Cubic Mo4Cr2B from first principles

The starting structure is that of W4Co2C (Fd-3m), with Co replaced by Cr, W replaced by Mo, and C replaced by B.

VASP relaxed the atoms and the lattice in PBE, with PBE PAW potentials (B, Cr_pv, Mo_pv), a 520 eV cutoff, Gaussian smearing of 0.1 eV and 4×4×4 k-points along the computed cell's own vectors. The spins are collinear and spin–orbit coupling is left out, so no moment has an orbital part. An atom's moment is the part within a sphere round it, so the atoms' moments needn't add up to the cell's.

Computing times, on virtual CPUs of a shared Intel Xeon server
Method | k-points | Work | Runs | Total CPU time
PBE (VASP) | 4×4×4 | 1 cell of 28 atoms, relaxed | 4 | 3.4 h
A total includes any relaxation, mostly from another method's geometry, and further runs for band edges, spin states, other properties or references, whose cells and meshes can differ.

The PBE formation energy is against the pure elements, each relaxed by the same method, and has no fitted corrections. In a test on known compounds, such values lay typically 0.05 eV per atom from measured enthalpies, and over 0.18 in one case of ten.

The crystal is cubic (Fd-3m). Its 28-atom cell in JSON:
{"lattice_angstrom": [[0.0, 5.7412, 5.7412], [5.7412, 0.0, 5.7412], [5.7412, 5.7412, 0.0]], "species": ["B", "B", "B", "B", "Cr", "Cr", "Cr", "Cr", "Cr", "Cr", "Cr", "Cr", "Mo", "Mo", "Mo", "Mo", "Mo", "Mo", "Mo", "Mo", "Mo", "Mo", "Mo", "Mo", "Mo", "Mo", "Mo", "Mo"], "fractional": [[0.125, 0.125, 0.125], [0.625, 0.125, 0.125], [0.125, 0.625, 0.125], [0.125, 0.125, 0.625], [0.4158, 0.7526, 0.4158], [0.7526, 0.4158, 0.4158], [0.4158, 0.4158, 0.7526], [0.4974, 0.8342, 0.8342], [0.8342, 0.4974, 0.8342], [0.4158, 0.4158, 0.4158], [0.8342, 0.8342, 0.8342], [0.8342, 0.8342, 0.4974], [0.125, 0.625, 0.625], [0.0593, 0.4407, 0.0593], [0.1907, 0.8093, 0.1907], [0.1907, 0.1907, 0.8093], [0.8093, 0.8093, 0.1907], [0.1907, 0.8093, 0.8093], [0.8093, 0.1907, 0.1907], [0.4407, 0.0593, 0.0593], [0.625, 0.625, 0.125], [0.4407, 0.4407, 0.0593], [0.8093, 0.1907, 0.8093], [0.0593, 0.0593, 0.4407], [0.4407, 0.0593, 0.4407], [0.625, 0.125, 0.625], [0.625, 0.625, 0.625], [0.0593, 0.4407, 0.4407]]}

Spin moments in μB, in the same order of atoms:
PBE: 0.00 0.00 0.00 0.00 0.00 0.00 0.00 0.00 0.00 0.00 0.00 0.00 0.00 0.00 0.00 0.00 0.00 0.00 0.00 0.00 0.00 0.00 0.00 0.00 0.00 0.00 0.00 0.00

Net spin moment of the 28-atom cell: PBE gives 0.00 μB
Formation energy: PBE gives 0.048 eV/atom
Volume: PBE gives 13.52 Å³ per atom

In PBE the state given has no atom with a moment of 0.1 μB or more, and no gap or one of under 0.1 eV. Its spins started with sizes of 3 μB on Cr. The crystal was first relaxed from a start with parallel spins, and two other patterns of signs were then tried at that geometry. Both ended with much the same moments as the first. An order that wasn't tried may lie lower. The relaxation kept the symmetry of the atoms and their starting spins. Any distortions of under 0.02 Å were then averaged out.

As the formation energy is positive, the crystal is unstable against its elements in this method.